Orthorhombic HfZrMoN3 from first principles

This crystal was modelled from HfZrCrN3 (Imm2; itself made from Zr2CrN3 by substitution) by replacing Cr by Mo.

The geometry is from PBEsol (VASP, 520 eV cutoff) under symmetry constraints. Values from the machine-learned potential MACE-MPA-0 follow a separate relaxation.

Computing times, on virtual CPUs of a shared server
Method | k-points | One run
PBEsol (VASP) | 11×11×11 | not given
r2SCAN (Quantum ESPRESSO) | 11×11×11 | 9.2 min on 16 CPUs
MACE-MPA-0 | n/a | under 1 s on 1 CPU
One run is the wall time to compute the 6-atom cell from scratch, at fixed geometry with those k-points, plus any analysis of its bands, orbitals and charges, which differs between methods.

A machine-learned potential finds that this structure, once disturbed, distorts and gains at least 21 meV per atom. The density of states is a broadened average over interpolated bands, and can be 20% or more from the value at the Fermi level itself.

The crystal is orthorhombic (Imm2). Its primitive cell in extended XYZ format, in Å:
6
Lattice="-2.9903 0 0 0 3.8049 0 1.4952 -1.9024 -6.0749" pbc="T T T"
N 0 1.902 -0.029
N 0 0 -2.065
N -1.495 1.902 -3.989
Mo -1.495 1.902 -6.066
Zr 0 0 -4.193
Hf -1.495 1.902 -1.883

At 0 K, MACE-MPA-0 finds it unstable, with imaginary vibration in a supercell of 24 atoms (down to 131i cm⁻¹).

Formation energy (eV/atom): PBEsol gives −1.282, MACE-MPA-0 gives −1.110
Volume per atom (Å³): PBEsol gives 11.52, MACE-MPA-0 gives 12.03
Bulk modulus (GPa): MACE-MPA-0 gives 239
Density of states at E_F (states/eV per atom): PBEsol gives 0.39

It has no band gap in PBEsol.